Relaxed structures: CrPd3Au2

In CrPd3Au2, one Cr atom in 6 was replaced by Mo or W. All runs used one cell of 36 atoms, in which the atoms and the lattice relaxed.

CrPd3Au2 (C2/m), spin-polarized, not the ground state, relaxed in r2SCAN:
{"group": "C2/m", "cell": {"a": 4.073, "b": 12.212, "c": 7.577, "beta": 90.1}, "sites": [["Au", "2b", 0, 0.5, 0], ["Au", "2d", 0, 0.5, 0.5], ["Au", "4h", 0, 0.168, 0.5], ["Cr", "4g", 0, 0.1605, 0], ["Pd", "4i", 0.0002, 0, 0.2457], ["Pd", "8j", 0.0002, 0.3288, 0.2329]]}

CrPd3Au2 (C2/m), spin-polarized, not the ground state, relaxed in PBEsol:
{"group": "C2/m", "cell": {"a": 3.991, "b": 11.978, "c": 7.599, "beta": 90.03}, "sites": [["Au", "2b", 0, 0.5, 0], ["Au", "2d", 0, 0.5, 0.5], ["Au", "4h", 0, 0.1678, 0.5], ["Cr", "4g", 0, 0.1615, 0], ["Pd", "4i", 0.0001, 0, 0.2434], ["Pd", "8j", 0.0001, 0.3287, 0.7696]]}

Mo substituting for Cr in CrPd3Au2 (C2/m), 1 in 6, spin-polarized, not the ground state, relaxed in r2SCAN (doubtful):
36
Lattice="6.0617 6.0768 0.002 6.0617 -6.0768 0.002 4.0386 0 -7.6832" pbc="T T T"
Au 10.102 -0.001 -7.679
Cr 8.081 1.955 -7.677
Cr 10.133 4.097 -7.676
Pd 8.072 -4.007 -5.893
Pd 6.062 -2.072 -5.862
Pd 10.097 -2.078 -5.893
Pd 6.056 2.07 -5.891
Pd 10.115 2.067 -5.884
Pd 8.084 3.999 -5.901
Pd 4.039 -0.004 -5.795
Pd 8.081 -0.012 -5.797
Pd 12.123 0.04 -5.807
Au 8.076 2.041 -3.868
Au 6.058 4.038 -3.857
Au 8.079 -6.075 -3.843
Au 6.065 -4.036 -3.811
Au 10.102 -4.036 -3.839
Au 8.084 -2.038 -3.823
Au 6.062 0.002 -3.837
Au 10.102 -0.006 -3.839
Au 10.102 4.034 -3.839
Pd 4.041 -0.004 -1.887
Pd 8.081 0.04 -1.871
Pd 12.122 -0.012 -1.881
Pd 8.085 -4.007 -1.789
Pd 6.058 -2.078 -1.779
Pd 10.106 -2.078 -1.785
Pd 6.069 2.07 -1.787
Pd 10.088 2.067 -1.794
Pd 8.079 4.005 -1.818
Cr 6.061 -4.121 -0.003
Cr 4.008 -1.98 -0.003
Cr 8.082 -1.963 0.003
Au 2.021 -0.004 0.001
Au 10.101 -0.001 0.001
Mo 8.082 2.011 0.003

Mo substituting for Cr in CrPd3Au2 (C2/m), 1 in 6, spin-polarized, not the ground state, relaxed in PBEsol (doubtful):
36
Lattice="5.9513 5.9711 0.0005 5.9513 -5.9711 0.0005 3.9668 0 -7.6853" pbc="T T T"
Au 9.914 0.005 -7.684
Cr 7.939 1.934 -7.68
Cr 9.979 3.984 -7.68
Pd 7.942 -3.938 -5.892
Pd 9.908 -2.043 -5.922
Pd 5.948 2.039 -5.922
Pd 9.915 2.031 -5.886
Pd 7.942 3.931 -5.925
Pd 5.956 -2.024 -5.849
Pd 3.972 -0.007 -5.815
Pd 7.933 -0.015 -5.816
Pd 11.901 0.025 -5.824
Au 11.895 -2.003 -3.867
Au 13.885 0.004 -3.85
Au 7.927 2.001 -3.868
Au 5.959 -3.97 -3.817
Au 9.918 -3.966 -3.842
Au 7.942 -2.003 -3.817
Au 5.951 0.004 -3.833
Au 9.918 -0.007 -3.842
Au 9.918 3.967 -3.842
Pd 3.962 -0.007 -1.87
Pd 7.936 0.025 -1.86
Pd 11.904 -0.015 -1.867
Pd 7.937 -3.932 -1.762
Pd 5.943 -2.04 -1.759
Pd 9.929 -2.043 -1.762
Pd 5.943 2.033 -1.793
Pd 9.922 2.031 -1.797
Pd 7.93 3.947 -1.835
Cr 5.947 -4.037 -0.005
Cr 3.907 -1.987 -0.004
Cr 7.935 -1.934 0.001
Au 1.984 -0.015 0
Au 9.923 0.005 0
Mo 7.935 2.051 0.001

W substituting for Cr in CrPd3Au2 (C2/m), 1 in 6, spin-polarized, not the ground state, relaxed in r2SCAN:
36
Lattice="6.0842 6.0932 0.0018 6.0842 -6.0932 0.0018 4.0538 0 -7.6371" pbc="T T T"
Au 10.144 -0.005 -7.634
Cr 8.1 1.961 -7.633
Cr 10.142 4.13 -7.634
Pd 8.087 -4.013 -5.878
Pd 6.081 -2.099 -5.866
Pd 10.167 2.078 -5.872
Pd 8.111 4.01 -5.857
Pd 10.139 -2.084 -5.847
Pd 4.051 -0.002 -5.756
Pd 8.114 -0.009 -5.761
Pd 12.168 0.051 -5.776
Pd 6.078 2.076 -5.847
Au 8.112 2.048 -3.85
Au 6.082 -4.045 -3.784
Au 10.139 -4.048 -3.816
Au 8.109 -2.044 -3.811
Au 6.086 -0.001 -3.819
Au 10.139 -0.002 -3.816
Au 6.086 4.049 -3.823
Au 10.139 4.043 -3.816
Au 8.108 6.092 -3.815
Pd 4.059 -0.002 -1.879
Pd 12.165 -0.009 -1.871
Pd 8.111 0.051 -1.856
Pd 8.116 -4.017 -1.787
Pd 6.084 -2.083 -1.777
Pd 10.139 -2.084 -1.785
Pd 6.108 2.08 -1.756
Pd 10.112 2.078 -1.76
Pd 8.113 3.995 -1.769
Cr 6.094 -4.132 -0.001
Cr 4.053 -1.963 0
Cr 8.112 -1.977 0.002
Au 2.028 0.002 0.001
Au 10.134 -0.005 0.002
W 8.112 1.972 0.002

W substituting for Cr in CrPd3Au2 (C2/m), 1 in 6, spin-polarized, not the ground state, relaxed in PBEsol:
36
Lattice="5.9697 5.9897 0.0005 5.9697 -5.9897 0.0005 3.9792 0 -7.6544" pbc="T T T"
Au 9.952 -0.001 -7.651
Cr 7.95 1.941 -7.65
Pd 7.956 -3.947 -5.888
Pd 9.945 -2.05 -5.883
Pd 5.971 -2.047 -5.868
Pd 5.968 2.046 -5.884
Pd 9.955 2.044 -5.884
Pd 7.962 3.943 -5.889
Pd 3.98 -0.004 -5.787
Pd 7.96 -0.009 -5.79
Pd 11.939 0.027 -5.795
Au 7.957 2.011 -3.85
Au 7.959 -5.989 -3.828
Au 5.972 -3.979 -3.803
Au 9.949 -3.98 -3.827
Au 7.96 -2.011 -3.818
Au 5.97 0.001 -3.826
Au 9.949 -0.003 -3.827
Au 5.968 3.979 -3.836
Au 9.949 3.978 -3.827
Pd 3.979 -0.004 -1.867
Pd 7.959 0.027 -1.858
Pd 11.939 -0.009 -1.863
Pd 7.961 -3.944 -1.77
Pd 9.953 -2.05 -1.77
Pd 5.966 -2.047 -1.764
Pd 5.972 2.043 -1.766
Pd 9.943 2.044 -1.769
Pd 7.958 3.942 -1.785
Cr 5.978 -4.048 -0.003
Cr 3.962 -1.95 0
Cr 7.96 -1.954 0.001
Au 1.99 -0.001 0
Au 9.947 -0.001 -0.002
W 7.96 1.971 0.001
Cr 5.987 4.04 0.001
